Relaxed structures: BaScP

One point defect at a time was put into BaScP: Sc vacancy; Sc-on-Ba antisite. The perfect cell has 24 atoms. Its lattice was held, and the atoms relaxed.

A neutral Sc vacancy in BaScP (P4/nmm), 24-atom cell, relaxed in r2SCAN:
{"group": "I-4m2", "cell": {"a": 8.531, "c": 21.299}, "sites": [["Ba", "8i", 0, 0.245, 0.3486], ["Ba", "8i", 0, 0.2481, 0.8511], ["P", "8i", 0, 0.2515, 0.5688], ["P", "8i", 0, 0.2606, 0.0844], ["Sc", "2b", 0, 0, 0.5], ["Sc", "4f", 0, 0.5, 0.0037], ["Sc", "8g", 0.2224, 0.2224, 0]]}

A neutral Sc vacancy in BaScP (P4/nmm), 24-atom cell, relaxed in PBEsol:
{"group": "I-4m2", "cell": {"a": 8.436, "c": 20.492}, "sites": [["Ba", "8i", 0, 0.2431, 0.3463], ["Ba", "8i", 0, 0.2491, 0.8495], ["P", "8i", 0, 0.2522, 0.5718], ["P", "8i", 0, 0.2608, 0.0876], ["Sc", "2b", 0, 0, 0.5], ["Sc", "4f", 0, 0.5, 0.0043], ["Sc", "8g", 0.2238, 0.2238, 0]]}

A neutral Sc-on-Ba antisite in BaScP (P4/nmm), 24-atom cell, relaxed in r2SCAN:
{"group": "I4mm", "cell": {"a": 8.531, "c": 21.299}, "sites": [["Ba", "2a", 0, 0, 0.6526], ["Ba", "4b", 0, 0.5, 0.1519], ["Ba", "8c", 0.2483, 0.2483, 0.3513], ["P", "2a", 0, 0, 0.4267], ["P", "2a", 0, 0, 0.9175], ["P", "4b", 0, 0.5, 0.4253], ["P", "8c", 0.239, 0.239, 0.0798], ["Sc", "2a", 0, 0, 0.1154], ["Sc", "8d", 0, 0.2459, 0.9985], ["Sc", "8d", 0, 0.2513, 0.5037]]}

A neutral Sc-on-Ba antisite in BaScP (P4/nmm), 24-atom cell, relaxed in PBEsol:
{"group": "I4mm", "cell": {"a": 8.436, "c": 20.492}, "sites": [["Ba", "2a", 0, 0, 0.6551], ["Ba", "4b", 0, 0.5, 0.1546], ["Ba", "8c", 0.247, 0.247, 0.3483], ["P", "2a", 0, 0, 0.4246], ["P", "2a", 0, 0, 0.9141], ["P", "4b", 0, 0.5, 0.4227], ["P", "8c", 0.2389, 0.2389, 0.0826], ["Sc", "2a", 0, 0, 0.1185], ["Sc", "8d", 0, 0.2454, 0.9983], ["Sc", "8d", 0, 0.2515, 0.5041]]}
